Relaxed structures: NiO8Cl2

In a sheet of NiO8Cl2, every Cl atom was replaced by F or I. Each began in the structure of NiO8Cl2, and the atoms and the in-plane lattice relaxed within its symmetry.

A sheet of NiO8F2, spin-polarized, unstable to distortion according to a learned potential, relaxed in PBEsol (VASP):
11
Lattice="4.5343 0 0 -2.2672 3.9268 0 0 0 18.1081" pbc="T T F"
O 0 2.618 7.107
O 2.94 0.76 7.166
O 1.456 1.001 7.166
O 2.406 2.166 7.166
F 0 2.618 8.55
Ni 0 0 9.054
F 2.267 1.309 9.558
O -0.139 1.761 10.942
O 0.812 2.926 10.942
O -0.672 3.167 10.942
O 2.267 1.309 11.001

A sheet of NiO8I2, spin-polarized, relaxed in PBEsol (VASP):
11
Lattice="5.1076 0 0 -2.5538 4.4233 0 0 0 20.3177" pbc="T T F"
O 0 2.949 6.596
I 0 2.949 8.36
O -0.746 1.403 8.988
O 1.712 3.076 8.988
O -0.966 4.368 8.988
Ni 0 0 10.159
O 3.52 0.056 11.33
O 0.842 1.347 11.33
O 3.299 3.02 11.33
I 2.554 1.474 11.958
O 2.554 1.474 13.722
